Relaxed structures from a DFT study of interstitial Cu in MoSi2 (P6222)

They can include metastable forms and reference structures, such as a clean host or a free molecule. Learned potentials proposed many of the starting structures, and made any amorphous part.

A periodic cell (CuMo24Si48, charge +1), relaxed in r2SCAN:
73
Lattice="0 -7.9397 -6.5772 0 -7.9397 6.5772 -9.1679 0 -6.5772" pbc="T T T"
Cu -9.152 -7.928 -12.063
Si -7.717 -8.598 -10.72
Mo -5.696 -5.936 -8.755
Si -7.957 -4.61 -8.774
Mo -7.996 -9.938 -8.721
Si -5.673 -8.573 -8.747
Si -8.035 -7.241 -8.725
Si -9.002 -14.295 -6.833
Si -6.808 -13.178 -6.576
Mo -9.15 -11.881 -6.581
Mo -4.564 -11.9 -6.563
Si -6.835 -10.602 -6.566
Si -9.154 -9.221 -6.56
Si -4.575 -9.232 -6.586
Mo -2.313 -7.971 -6.618
Mo -6.856 -7.926 -6.573
Si -9.142 -6.642 -6.56
Si -4.558 -6.642 -6.583
Si -6.854 -5.254 -6.575
Mo -9.146 -3.982 -6.581
Mo -4.562 -3.963 -6.553
Si -6.851 -2.635 -6.577
Si -5.651 -15.18 -4.392
Si -5.724 -12.544 -4.361
Si -7.974 -11.267 -4.388
Si -3.41 -11.257 -4.363
Mo -5.71 -9.914 -4.394
Si -8.015 -8.587 -4.406
Si -3.484 -8.623 -4.39
Si -5.701 -7.273 -4.393
Mo -8.009 -5.938 -4.394
Mo -3.439 -5.942 -4.382
Si -5.753 -4.594 -4.385
Si -1.122 -4.644 -4.395
Si -8.01 -3.279 -4.397
Si -3.379 -3.327 -4.386
Mo -5.696 -1.979 -4.385
Mo -7.956 -13.865 -4.349
Mo -1.18 -9.933 -4.348
Si -1.42 -7.266 -4.14
Si -3.46 -15.225 -2.198
Mo -1.15 -13.874 -2.245
Si -3.411 -12.56 -2.177
Si -1.18 -11.255 -2.196
Si -5.726 -11.244 -2.177
Mo -7.987 -9.931 -2.244
Mo -3.442 -9.929 -2.177
Si -5.677 -8.579 -2.197
Si -8 -7.305 -2.249
Si -3.464 -7.291 -2.17
Mo -5.694 -5.93 -2.215
Si -7.96 -4.595 -2.223
Si -3.416 -4.61 -2.186
Si -5.72 -3.315 -2.187
Si -1.177 -3.329 -2.224
Mo -3.444 -1.995 -2.216
Si -1.102 -8.623 -2.144
Mo -1.142 -5.925 -2.142
Si -0.126 -1.565 -0.254
Si -2.278 -13.228 0
Si -2.274 -10.609 0.004
Si -4.571 -9.22 -0.006
Mo -6.814 -7.891 -0.041
Mo -2.272 -7.936 0.006
Si -4.555 -6.63 -0.008
Si -2.294 -5.26 0.012
Si -2.321 -2.684 0.001
Mo -1.127 -9.919 2.184
Si -3.432 -8.588 2.187
Si -1.118 -7.274 2.169
Mo -3.426 -5.947 2.184
Si -1.159 -4.595 2.191
Si -1.138 -8.559 4.329

A periodic cell (CuMo24Si48, charge -1), relaxed in r2SCAN:
73
Lattice="0 -7.9397 -6.5772 0 -7.9397 6.5772 -9.1679 0 -6.5772" pbc="T T T"
Si -7.745 -8.6 -10.72
Si -5.69 -8.594 -8.752
Mo -5.717 -5.947 -8.757
Mo -8.007 -9.96 -8.717
Si -8.047 -7.266 -8.709
Si -7.969 -4.617 -8.75
Si -9.031 -14.318 -6.833
Si -6.829 -13.2 -6.572
Si -6.855 -10.627 -6.571
Si -4.594 -9.262 -6.595
Mo -6.877 -7.957 -6.576
Mo -2.343 -7.998 -6.648
Si -4.61 -6.67 -6.623
Si -6.869 -5.245 -6.574
Si -6.87 -2.635 -6.578
Si -9.125 -6.66 -6.528
Mo -9.15 -3.945 -6.547
Cu -0.062 -7.894 -5.423
Mo -3.565 -5.993 -4.549
Si -5.669 -15.188 -4.397
Si -5.741 -12.552 -4.365
Si -8.006 -11.282 -4.379
Si -3.428 -11.249 -4.37
Mo -5.739 -9.937 -4.411
Si -8.03 -8.607 -4.403
Si -3.516 -8.595 -4.402
Si -5.731 -7.301 -4.409
Mo -8.02 -5.946 -4.388
Si -1.168 -4.683 -4.371
Si -5.772 -4.602 -4.409
Si -3.4 -3.373 -4.403
Si -8.029 -3.273 -4.386
Mo -5.72 -1.981 -4.39
Mo -7.976 -13.87 -4.336
Mo -1.216 -9.926 -4.33
Si -1.519 -7.198 -4.068
Mo -1.173 -13.881 -2.251
Si -3.479 -15.241 -2.208
Si -3.433 -12.549 -2.183
Si -1.204 -11.254 -2.191
Si -5.748 -11.234 -2.19
Mo -8 -9.927 -2.23
Mo -3.455 -9.923 -2.189
Si -5.681 -8.577 -2.205
Si -8.02 -7.317 -2.248
Si -3.412 -7.25 -2.214
Mo -5.699 -5.941 -2.215
Si -3.409 -4.67 -2.217
Si -7.97 -4.604 -2.221
Si -1.19 -3.364 -2.204
Si -5.724 -3.334 -2.197
Mo -3.464 -2.022 -2.233
Si -1.097 -8.601 -2.133
Mo -1.069 -5.985 -2.012
Si -0.129 -1.535 -0.219
Si -2.306 -13.224 -0.026
Mo -4.595 -11.858 -0.011
Mo -0.004 -11.903 -0.009
Si -2.295 -10.604 0.005
Si -4.584 -9.23 -0.018
Si -0.004 -9.248 0.021
Mo -2.283 -7.957 0.032
Mo -6.845 -7.893 -0.03
Si -4.557 -6.648 -0.023
Si -2.3 -5.258 0.029
Mo -4.576 -3.978 0.011
Si -2.33 -2.68 -0.01
Mo -1.135 -9.945 2.188
Si -3.455 -8.607 2.184
Si -1.128 -7.291 2.177
Mo -3.444 -5.951 2.183
Si -1.179 -4.584 2.197
Si -1.15 -8.582 4.337

A periodic cell (CuMo24Si48, charge -3), relaxed in r2SCAN:
73
Lattice="0 -7.9397 -6.5772 0 -7.9397 6.5772 -9.1679 0 -6.5772" pbc="T T T"
Cu -9.041 -7.974 -12.001
Si -7.64 -8.718 -10.619
Si -5.75 -8.623 -8.803
Mo -5.704 -5.956 -8.755
Si -7.969 -4.6 -8.752
Si -8.058 -7.267 -8.701
Mo -8.075 -9.889 -8.552
Si -9.025 -14.331 -6.792
Mo -9.164 -11.927 -6.552
Mo -4.571 -11.898 -6.561
Si -4.591 -9.215 -6.599
Mo -2.312 -7.962 -6.628
Si -9.152 -6.626 -6.552
Si -4.565 -6.646 -6.598
Si -6.853 -5.262 -6.573
Mo -9.147 -3.965 -6.592
Si -6.843 -2.644 -6.628
Si -6.808 -13.257 -6.545
Si -6.839 -10.635 -6.53
Mo -6.87 -7.909 -6.531
Mo -5.583 -1.934 -4.576
Si -5.703 -15.196 -4.458
Si -5.745 -12.566 -4.359
Si -7.974 -11.292 -4.376
Si -3.405 -11.26 -4.369
Mo -5.692 -9.916 -4.383
Si -8.03 -8.579 -4.393
Si -3.458 -8.618 -4.403
Si -5.683 -7.269 -4.395
Mo -8.02 -5.919 -4.383
Mo -3.424 -5.946 -4.4
Si -5.75 -4.55 -4.407
Si -1.126 -4.645 -4.372
Si -7.979 -3.251 -4.367
Si -3.384 -3.326 -4.413
Mo -1.153 -9.96 -4.311
Mo -7.971 -13.82 -4.245
Si -1.369 -7.233 -4.157
Mo -8.015 -9.955 -2.271
Mo -5.685 -5.906 -2.252
Si -3.489 -15.23 -2.211
Mo -1.15 -13.884 -2.244
Si -3.404 -12.58 -2.192
Si -5.731 -11.268 -2.189
Si -1.173 -11.261 -2.163
Mo -3.418 -9.931 -2.19
Si -5.661 -8.591 -2.229
Si -8.019 -7.295 -2.247
Si -3.453 -7.274 -2.178
Si -7.946 -4.572 -2.189
Si -3.436 -4.599 -2.192
Si -5.747 -3.256 -2.217
Si -1.19 -3.325 -2.219
Mo -3.469 -1.991 -2.216
Si -1.107 -8.602 -2.141
Mo -1.189 -5.914 -2.115
Si -0.117 -1.546 -0.254
Mo -6.745 -7.915 -0.169
Si -4.522 -9.19 -0.068
Si -2.267 -13.235 -0.007
Mo -4.552 -11.952 -0.017
Si -2.281 -10.629 0.003
Mo -2.256 -7.91 0.007
Si -4.563 -6.631 -0.028
Si -2.307 -5.244 0.02
Si -2.325 -2.661 0.008
Si -0.027 -9.187 0.058
Mo -1.151 -9.916 2.184
Si -3.438 -8.556 2.161
Si -1.128 -7.258 2.179
Mo -3.441 -5.93 2.179
Si -1.15 -4.581 2.202
Si -1.142 -8.556 4.329

A periodic cell (CuMo24Si48, charge -2, atomic moments summing to 0.9 μB), relaxed in r2SCAN:
73
Lattice="0 -7.9397 -6.5772 0 -7.9397 6.5772 -9.1679 0 -6.5772" pbc="T T T"
Si -7.756 -8.606 -10.724
Si -5.688 -8.593 -8.753
Mo -5.722 -5.944 -8.759
Mo -7.999 -9.96 -8.712
Si -8.047 -7.264 -8.709
Si -7.972 -4.616 -8.744
Si -9.031 -14.306 -6.836
Mo -2.365 -7.991 -6.66
Si -6.824 -13.207 -6.567
Mo -4.576 -11.917 -6.563
Si -6.853 -10.628 -6.565
Si -4.593 -9.26 -6.597
Mo -6.881 -7.965 -6.573
Si -4.611 -6.676 -6.629
Si -6.87 -5.247 -6.574
Si -6.87 -2.628 -6.585
Si -9.126 -6.673 -6.523
Mo -9.155 -3.948 -6.536
Cu -0.07 -7.891 -5.435
Mo -3.567 -5.993 -4.556
Si -5.679 -15.184 -4.404
Si -5.745 -12.554 -4.361
Si -8.005 -11.286 -4.379
Si -3.425 -11.246 -4.367
Mo -5.724 -9.94 -4.405
Si -8.027 -8.609 -4.399
Si -3.503 -8.598 -4.413
Si -5.728 -7.305 -4.411
Mo -8.01 -5.95 -4.393
Si -1.172 -4.68 -4.368
Si -5.77 -4.602 -4.411
Si -3.4 -3.374 -4.405
Si -8.025 -3.275 -4.383
Mo -5.722 -1.98 -4.39
Mo -7.986 -13.859 -4.324
Mo -1.208 -9.938 -4.318
Si -1.513 -7.185 -4.063
Mo -1.165 -13.869 -2.268
Si -3.477 -15.232 -2.211
Si -3.428 -12.546 -2.185
Si -1.202 -11.256 -2.188
Si -5.754 -11.236 -2.19
Mo -8.005 -9.935 -2.246
Mo -3.452 -9.922 -2.191
Si -5.681 -8.584 -2.207
Si -8.025 -7.318 -2.249
Si -3.411 -7.248 -2.217
Mo -5.698 -5.94 -2.216
Si -3.408 -4.671 -2.215
Si -7.971 -4.607 -2.22
Si -1.189 -3.362 -2.201
Si -5.724 -3.335 -2.193
Mo -3.466 -2.022 -2.239
Si -1.097 -8.603 -2.131
Mo -1.073 -5.986 -1.998
Si -0.125 -1.546 -0.218
Si -2.306 -13.234 -0.034
Mo -4.596 -11.857 -0.012
Mo -0.003 -11.896 -0.003
Si -2.294 -10.603 0.004
Si -4.584 -9.226 -0.022
Si -0.003 -9.242 0.025
Mo -2.279 -7.956 0.037
Mo -6.828 -7.899 -0.04
Si -4.558 -6.653 -0.024
Si -2.304 -5.253 0.036
Si -2.333 -2.67 -0.005
Mo -1.142 -9.947 2.187
Si -3.46 -8.604 2.183
Si -1.13 -7.291 2.181
Mo -3.456 -5.95 2.186
Si -1.179 -4.579 2.195
Si -1.143 -8.583 4.339

A periodic cell (CuMo24Si48, atomic moments summing to 0.8 μB), relaxed in r2SCAN:
73
Lattice="0 -7.9397 -6.5772 0 -7.9397 6.5772 -9.1679 0 -6.5772" pbc="T T T"
Si -7.734 -8.608 -10.721
Mo -5.716 -5.945 -8.754
Si -7.973 -4.617 -8.766
Mo -8.014 -9.949 -8.716
Si -5.692 -8.583 -8.748
Si -8.055 -7.255 -8.723
Si -9.021 -14.309 -6.836
Si -6.827 -13.19 -6.572
Mo -4.58 -11.912 -6.563
Si -6.856 -10.615 -6.568
Si -4.595 -9.246 -6.589
Mo -2.336 -7.984 -6.623
Mo -6.876 -7.936 -6.575
Si -4.587 -6.654 -6.59
Si -9.151 -6.649 -6.556
Si -6.872 -5.255 -6.575
Mo -9.155 -3.972 -6.569
Mo -4.586 -3.951 -6.564
Si -6.868 -2.641 -6.578
Cu -0.018 -7.921 -5.464
Si -5.668 -15.19 -4.393
Si -5.743 -12.552 -4.362
Si -7.998 -11.278 -4.385
Si -3.428 -11.262 -4.366
Mo -5.736 -9.928 -4.407
Si -8.034 -8.598 -4.407
Si -3.514 -8.619 -4.391
Si -5.724 -7.289 -4.398
Mo -3.499 -5.97 -4.435
Mo -8.026 -5.945 -4.394
Si -1.145 -4.66 -4.386
Si -5.773 -4.6 -4.393
Si -3.395 -3.352 -4.393
Si -8.03 -3.283 -4.391
Mo -5.712 -1.984 -4.39
Mo -7.971 -13.871 -4.347
Mo -1.206 -9.94 -4.342
Si -1.471 -7.261 -4.123
Si -8.02 -7.316 -2.251
Si -3.479 -15.234 -2.199
Mo -1.173 -13.883 -2.245
Si -3.432 -12.563 -2.177
Si -1.204 -11.263 -2.193
Si -5.745 -11.246 -2.181
Mo -8.003 -9.934 -2.236
Mo -3.459 -9.936 -2.179
Si -5.693 -8.586 -2.199
Si -3.465 -7.29 -2.18
Mo -5.712 -5.938 -2.212
Si -7.975 -4.604 -2.221
Si -3.431 -4.634 -2.196
Si -5.734 -3.325 -2.19
Si -1.195 -3.346 -2.216
Mo -3.466 -2.009 -2.219
Si -1.111 -8.622 -2.141
Mo -1.13 -5.955 -2.105
Si -0.133 -1.56 -0.239
Si -2.301 -13.232 -0.003
Mo -0.004 -11.894 -0.007
Si -2.293 -10.613 0.005
Si -4.587 -9.23 -0.009
Si -0.005 -9.232 0.017
Mo -6.837 -7.899 -0.038
Mo -2.289 -7.947 0.01
Si -4.568 -6.642 -0.013
Si -2.307 -5.264 0.013
Si -2.335 -2.687 -0.003
Mo -1.138 -9.93 2.18
Si -3.449 -8.598 2.186
Si -1.129 -7.288 2.171
Mo -3.442 -5.954 2.179
Si -1.178 -4.597 2.193
Si -1.156 -8.573 4.335

A periodic cell (CuMo54Si108, atomic moments summing to 0.8 μB), relaxed in r2SCAN:
163
Lattice="0 0 13.1544 13.7519 0 0 6.876 11.9095 0" pbc="T T T"
Si 11.463 2.645 -0.001
Si 2.356 2.694 0.008
Mo 4.591 3.973 -0.001
Mo 9.169 3.962 0.001
Si 11.454 5.267 0
Si 16.045 5.281 0
Si 4.58 6.629 0.001
Si 9.171 6.643 -0.001
Mo 11.455 7.948 0.001
Mo 16.034 7.939 -0.001
Si 18.271 9.218 0.005
Cu 13.745 0.006 1.099
Si 3.508 0.692 2.186
Si 8.027 0.65 2.19
Mo 1.199 2.013 2.243
Mo 5.733 1.991 2.193
Mo 10.28 1.993 2.203
Si 3.426 3.333 2.213
Si 7.983 3.334 2.194
Si 12.602 3.301 2.193
Si 5.747 4.624 2.196
Si 10.338 4.617 2.192
Si 14.925 4.618 2.203
Mo 12.608 5.946 2.191
Mo 8.014 5.962 2.189
Mo 17.187 5.954 2.199
Si 5.697 7.29 2.203
Si 10.286 7.29 2.192
Si 14.876 7.284 2.196
Si 8.021 8.604 2.193
Si 12.639 8.573 2.194
Si 17.198 8.575 2.211
Mo 10.336 9.913 2.208
Mo 14.888 9.917 2.193
Mo 19.422 9.896 2.243
Si 17.111 11.214 2.184
Si 12.595 11.257 2.191
Si 12.296 0.653 2.444
Si 8.318 11.251 2.439
Si 10.263 0.638 4.412
Si 1.126 0.69 4.438
Si 5.719 0.655 4.389
Mo 3.463 1.998 4.405
Mo 8.016 1.987 4.384
Mo 12.595 2.004 4.439
Si 5.748 3.323 4.392
Si 10.321 3.334 4.393
Si 14.935 3.34 4.394
Si 3.426 4.626 4.395
Si 7.998 4.622 4.385
Si 12.584 4.619 4.384
Mo 5.726 5.95 4.386
Mo 10.312 5.954 4.376
Mo 14.898 5.957 4.388
Si 8.039 7.286 4.385
Si 12.627 7.285 4.386
Si 17.198 7.283 4.394
Si 5.691 8.568 4.394
Si 10.303 8.572 4.394
Si 14.877 8.585 4.392
Mo 8.034 9.901 4.434
Mo 12.607 9.921 4.385
Mo 17.161 9.912 4.404
Si 19.501 11.218 4.439
Si 10.361 11.271 4.413
Si 14.905 11.254 4.389
Mo 2.295 0.004 6.582
Mo 6.875 0.001 6.574
Si 4.592 1.302 6.579
Si 9.156 1.306 6.583
Si 13.748 1.304 6.598
Si 2.299 2.677 6.583
Si 6.875 2.673 6.576
Si 11.446 2.683 6.589
Mo 4.587 3.978 6.584
Mo 9.163 3.977 6.576
Mo 13.757 3.98 6.581
Si 6.873 5.272 6.577
Si 11.457 5.278 6.574
Si 16.045 5.278 6.581
Si 4.582 6.633 6.58
Si 9.168 6.632 6.575
Si 13.753 6.638 6.578
Mo 6.871 7.93 6.579
Mo 11.462 7.934 6.576
Mo 16.039 7.934 6.583
Si 9.18 9.227 6.589
Si 13.749 9.237 6.575
Si 18.327 9.232 6.583
Si 6.879 10.603 6.598
Si 11.47 10.605 6.584
Si 16.034 10.609 6.58
Mo 18.332 11.906 6.582
Si 12.622 0.653 8.749
Si 8.003 11.255 8.748
Si 3.467 0.652 8.763
Si 8.033 0.651 8.764
Mo 1.147 1.988 8.765
Mo 5.734 1.986 8.764
Mo 10.301 1.987 8.765
Si 3.421 3.33 8.766
Si 8 3.319 8.767
Si 12.58 3.339 8.758
Si 5.751 4.618 8.77
Si 10.327 4.622 8.769
Si 14.917 4.631 8.762
Mo 8.023 5.95 8.771
Mo 12.602 5.959 8.771
Mo 17.187 5.956 8.772
Si 5.708 7.279 8.761
Si 10.298 7.287 8.77
Si 14.873 7.293 8.77
Si 8.044 8.571 8.757
Si 12.624 8.59 8.767
Si 17.204 8.58 8.766
Mo 10.321 9.923 8.766
Mo 14.886 9.925 8.763
Mo 19.476 9.923 8.765
Si 12.591 11.259 8.765
Si 17.157 11.259 8.762
Si 1.163 0.627 10.906
Mo 3.46 2.003 10.941
Mo 12.59 2.008 10.91
Si 14.943 3.343 10.934
Si 5.684 8.568 10.934
Mo 8.037 9.905 10.912
Mo 17.165 9.908 10.94
Si 19.463 11.281 10.909
Si 10.266 0.644 10.951
Si 5.719 0.653 10.952
Mo 8.016 1.986 10.956
Si 5.75 3.32 10.955
Si 10.327 3.322 10.961
Si 3.429 4.626 10.958
Si 8.002 4.614 10.961
Si 12.574 4.635 10.952
Mo 5.731 5.951 10.96
Mo 10.313 5.954 10.967
Mo 14.897 5.961 10.961
Si 8.051 7.275 10.952
Si 12.622 7.296 10.961
Si 17.196 7.285 10.958
Si 10.299 8.588 10.96
Si 14.875 8.591 10.955
Mo 12.61 9.925 10.958
Si 10.358 11.266 10.953
Si 14.905 11.257 10.951
Si 13.907 1.58 12.901
Si 6.727 10.333 12.908
Mo 2.342 0.034 13.106
Mo 6.874 0 13.146
Si 4.597 1.304 13.135
Si 9.156 1.29 13.14
Si 6.879 2.665 13.149
Mo 13.752 3.996 13.136
Mo 6.874 7.916 13.137
Si 13.744 9.244 13.149
Si 11.466 10.619 13.143
Si 16.027 10.604 13.133
Mo 18.279 11.875 13.102
Si 6.879 5.252 13.15
Si 13.746 6.659 13.151
Si 9.163 9.264 13.153

A periodic cell (CuMo54Si108, charge +1), relaxed in r2SCAN:
163
Lattice="0 0 13.1544 13.7519 0 0 6.876 11.9095 0" pbc="T T T"
Si 11.463 2.645 0
Si 2.355 2.697 0.006
Mo 4.591 3.971 0.001
Mo 9.171 3.96 0.003
Si 11.456 5.265 0.001
Si 16.047 5.281 0.001
Si 4.58 6.628 0.001
Si 9.171 6.644 0.001
Mo 11.456 7.948 0.003
Mo 16.036 7.937 0.001
Si 18.272 9.212 0.007
Si 9.164 9.264 0.001
Cu 13.751 0.001 1.096
Si 3.513 0.691 2.188
Si 8.03 0.652 2.193
Mo 1.201 2.012 2.236
Mo 5.734 1.99 2.192
Mo 10.287 1.994 2.209
Si 3.428 3.333 2.212
Si 7.986 3.334 2.195
Si 12.604 3.304 2.192
Si 5.75 4.625 2.196
Si 10.34 4.62 2.192
Si 14.929 4.621 2.203
Mo 12.612 5.947 2.19
Mo 3.437 5.955 2.197
Mo 8.016 5.962 2.19
Si 5.699 7.289 2.202
Si 10.287 7.29 2.192
Si 14.878 7.285 2.196
Si 8.023 8.605 2.192
Si 12.641 8.575 2.195
Si 17.199 8.576 2.212
Mo 10.34 9.915 2.209
Mo 14.893 9.919 2.192
Mo 19.426 9.898 2.237
Si 17.114 11.218 2.187
Si 12.597 11.257 2.193
Si 12.307 0.655 2.443
Si 8.319 11.253 2.442
Si 10.263 0.639 4.415
Si 1.125 0.694 4.438
Si 5.72 0.656 4.39
Mo 3.464 1.998 4.404
Mo 8.019 1.989 4.385
Mo 12.593 2.009 4.434
Si 5.75 3.323 4.392
Si 10.323 3.338 4.396
Si 14.936 3.34 4.394
Si 3.426 4.627 4.395
Si 7.998 4.625 4.386
Si 12.587 4.624 4.385
Mo 5.727 5.952 4.387
Mo 10.313 5.955 4.377
Mo 14.899 5.959 4.387
Si 8.04 7.286 4.386
Si 12.628 7.285 4.386
Si 17.2 7.282 4.395
Si 5.69 8.57 4.394
Si 10.303 8.573 4.396
Si 14.876 8.587 4.393
Mo 8.033 9.902 4.434
Mo 12.607 9.921 4.385
Mo 17.162 9.913 4.404
Si 19.501 11.216 4.439
Si 10.363 11.271 4.415
Si 14.906 11.253 4.39
Mo 2.295 0.001 6.58
Mo 6.875 0 6.574
Si 4.593 1.3 6.582
Si 9.158 1.305 6.587
Si 13.748 1.306 6.599
Si 2.299 2.677 6.585
Si 6.875 2.673 6.578
Si 11.446 2.684 6.59
Mo 4.587 3.976 6.582
Mo 9.165 3.975 6.575
Mo 13.755 3.98 6.58
Si 6.874 5.271 6.58
Si 11.459 5.276 6.577
Si 16.046 5.276 6.582
Si 4.581 6.633 6.582
Si 9.168 6.633 6.577
Si 13.752 6.638 6.58
Mo 6.871 7.929 6.58
Mo 11.462 7.934 6.575
Mo 16.04 7.933 6.582
Si 9.181 9.225 6.59
Si 13.752 9.236 6.578
Si 18.328 9.232 6.585
Si 6.878 10.604 6.599
Si 11.469 10.605 6.586
Si 16.034 10.61 6.582
Mo 18.332 11.908 6.581
Si 12.623 0.655 8.749
Si 8.005 11.254 8.748
Si 3.468 0.652 8.763
Si 8.036 0.651 8.766
Mo 1.149 1.987 8.767
Mo 5.738 1.984 8.764
Mo 10.303 1.986 8.767
Si 3.422 3.329 8.766
Si 8.002 3.318 8.768
Si 12.58 3.338 8.758
Si 5.753 4.617 8.77
Si 10.329 4.623 8.77
Si 14.918 4.631 8.761
Mo 8.025 5.95 8.772
Mo 3.438 5.955 8.773
Mo 12.603 5.96 8.773
Si 5.709 7.278 8.761
Si 10.299 7.286 8.77
Si 14.874 7.291 8.77
Si 8.047 8.571 8.758
Si 12.626 8.591 8.768
Si 17.205 8.581 8.766
Mo 5.727 9.922 8.768
Mo 10.325 9.923 8.767
Mo 14.89 9.925 8.764
Si 12.592 11.258 8.766
Si 17.159 11.257 8.763
Si 1.164 0.627 10.908
Mo 3.462 2.003 10.944
Mo 12.591 2.007 10.915
Si 14.943 3.341 10.933
Si 5.684 8.568 10.933
Mo 8.035 9.903 10.915
Mo 17.166 9.908 10.945
Si 19.463 11.283 10.908
Si 10.267 0.644 10.953
Si 5.72 0.654 10.952
Mo 8.017 1.985 10.962
Si 5.752 3.319 10.954
Si 10.329 3.321 10.961
Si 3.429 4.626 10.957
Si 8.003 4.614 10.961
Si 12.574 4.637 10.951
Mo 5.73 5.951 10.963
Mo 10.313 5.955 10.97
Mo 14.896 5.959 10.964
Si 8.052 7.273 10.951
Si 12.623 7.295 10.961
Si 17.197 7.284 10.958
Si 10.298 8.589 10.961
Si 14.874 8.591 10.955
Mo 12.609 9.925 10.961
Si 10.36 11.266 10.953
Si 14.906 11.256 10.952
Si 13.908 1.579 12.904
Si 6.721 10.331 12.905
Mo 2.342 0.037 13.111
Si 4.6 1.303 13.136
Si 9.161 1.29 13.145
Mo 13.755 3.997 13.138
Mo 6.872 7.912 13.138
Si 11.466 10.619 13.146
Si 16.027 10.605 13.136
Mo 18.284 11.871 13.11
Mo 6.876 -0.001 13.15
Si 6.88 2.666 13.152
Si 6.881 5.249 13.153
Si 13.746 6.66 13.153
Si 13.747 9.243 13.152

A periodic cell (CuMo54Si108, charge -1), relaxed in r2SCAN:
163
Lattice="0 0 13.1544 13.7519 0 0 6.876 11.9095 0" pbc="T T T"
Si 2.339 2.693 0.016
Mo 4.58 3.974 0.002
Si 16.038 5.279 0.005
Si 4.575 6.635 0.002
Si 13.74 6.657 -0.001
Mo 11.452 7.948 0.009
Mo 16.031 7.935 0.003
Si 18.27 9.232 0
Si 9.156 9.258 0.005
Cu 13.683 0.04 1.155
Mo 10.188 1.954 2.04
Si 8.014 0.634 2.168
Si 3.503 0.688 2.194
Mo 1.2 2.015 2.249
Mo 5.729 1.99 2.185
Si 3.424 3.332 2.216
Si 7.975 3.333 2.166
Si 12.578 3.27 2.215
Si 5.745 4.628 2.193
Si 10.326 4.591 2.175
Si 14.917 4.612 2.215
Mo 12.61 5.936 2.187
Mo 8.007 5.962 2.186
Mo 17.186 5.956 2.192
Si 5.694 7.298 2.205
Si 10.281 7.279 2.189
Si 14.874 7.277 2.199
Si 8.015 8.604 2.198
Si 12.639 8.566 2.196
Si 17.195 8.588 2.209
Mo 10.334 9.916 2.203
Mo 14.88 9.908 2.181
Mo 19.422 9.899 2.245
Si 17.101 11.248 2.172
Si 12.594 11.253 2.191
Si 8.297 11.248 2.442
Si 12.224 0.744 2.513
Si 5.725 0.653 4.385
Si 10.341 0.69 4.363
Mo 3.472 1.998 4.409
Mo 8.033 1.985 4.375
Si 5.758 3.322 4.387
Si 10.35 3.289 4.36
Si 14.948 3.335 4.422
Si 3.431 4.63 4.396
Si 8.015 4.613 4.372
Si 12.598 4.596 4.396
Mo 5.732 5.95 4.387
Mo 10.317 5.942 4.372
Mo 14.907 5.96 4.389
Si 8.046 7.277 4.384
Si 12.634 7.274 4.386
Si 17.206 7.29 4.389
Si 5.696 8.578 4.396
Si 10.306 8.563 4.392
Si 14.886 8.591 4.388
Mo 8.048 9.889 4.442
Mo 12.613 9.918 4.383
Mo 17.167 9.919 4.397
Si 10.365 11.264 4.414
Si 14.931 11.263 4.375
Si 19.531 11.253 4.442
Si 1.14 0.672 4.457
Mo 12.687 1.96 4.562
Mo 6.882 0.001 6.568
Si 4.603 1.298 6.581
Si 9.182 1.295 6.565
Si 13.79 1.297 6.63
Si 2.31 2.685 6.592
Si 6.89 2.667 6.566
Si 11.462 2.695 6.604
Mo 4.598 3.977 6.584
Mo 9.174 3.971 6.571
Mo 13.778 4.021 6.617
Si 6.885 5.267 6.571
Si 11.467 5.279 6.572
Si 16.053 5.281 6.586
Si 4.588 6.634 6.577
Si 9.175 6.626 6.572
Si 13.761 6.635 6.585
Mo 6.876 7.926 6.582
Mo 11.465 7.933 6.573
Mo 16.047 7.935 6.583
Si 9.19 9.22 6.593
Si 13.758 9.234 6.57
Si 18.334 9.243 6.582
Si 6.888 10.593 6.602
Si 11.478 10.601 6.583
Si 16.048 10.614 6.572
Mo 9.193 11.902 6.594
Mo 18.344 11.892 6.606
Si 3.476 0.653 8.769
Si 8.041 0.654 8.753
Si 12.631 0.65 8.753
Mo 1.162 1.985 8.773
Mo 5.738 1.985 8.758
Mo 10.306 1.988 8.766
Si 3.431 3.331 8.768
Si 8.007 3.32 8.758
Si 12.584 3.348 8.76
Si 5.758 4.619 8.764
Si 10.334 4.627 8.764
Si 14.929 4.64 8.771
Mo 3.446 5.955 8.775
Mo 8.026 5.95 8.767
Mo 12.598 5.971 8.779
Si 5.713 7.281 8.761
Si 10.303 7.289 8.768
Si 14.876 7.296 8.769
Si 8.048 8.574 8.761
Si 12.629 8.591 8.766
Si 17.211 8.578 8.761
Mo 5.738 9.915 8.777
Mo 10.33 9.92 8.767
Mo 14.887 9.924 8.755
Si 8.012 11.249 8.755
Si 12.598 11.258 8.761
Si 17.158 11.255 8.76
Si 1.156 0.628 10.915
Si 10.257 0.642 10.944
Si 5.708 0.654 10.946
Mo 3.456 2.002 10.948
Mo 8.004 1.984 10.949
Mo 12.589 2.008 10.908
Si 14.938 3.343 10.94
Si 7.99 4.623 10.948
Si 5.678 8.569 10.939
Mo 8.037 9.906 10.928
Mo 17.152 9.902 10.925
Si 14.895 11.254 10.943
Si 19.464 11.277 10.916
Si 5.742 3.321 10.952
Si 10.323 3.332 10.954
Si 3.423 4.628 10.962
Si 12.569 4.641 10.953
Mo 5.719 5.95 10.957
Mo 10.318 5.969 10.954
Mo 14.895 5.961 10.963
Si 8.047 7.278 10.953
Si 12.617 7.298 10.961
Si 17.193 7.288 10.958
Si 10.293 8.589 10.962
Si 14.871 8.592 10.953
Mo 12.599 9.921 10.957
Si 10.348 11.264 10.96
Si 13.888 1.569 12.911
Si 6.726 10.364 12.935
Mo 2.318 0.033 13.125
Si 4.585 1.3 13.135
Si 9.121 1.279 13.106
Si 6.868 2.675 13.14
Si 11.448 2.66 13.128
Mo 9.146 4.011 13.116
Mo 13.748 3.993 13.14
Si 6.872 5.258 13.144
Si 9.161 6.636 13.145
Mo 6.864 7.926 13.14
Si 13.737 9.239 13.146
Si 11.454 10.616 13.146
Si 16.016 10.597 13.127
Mo 13.725 11.9 13.137
Mo 18.269 11.86 13.083
Si 11.447 5.271 13.152
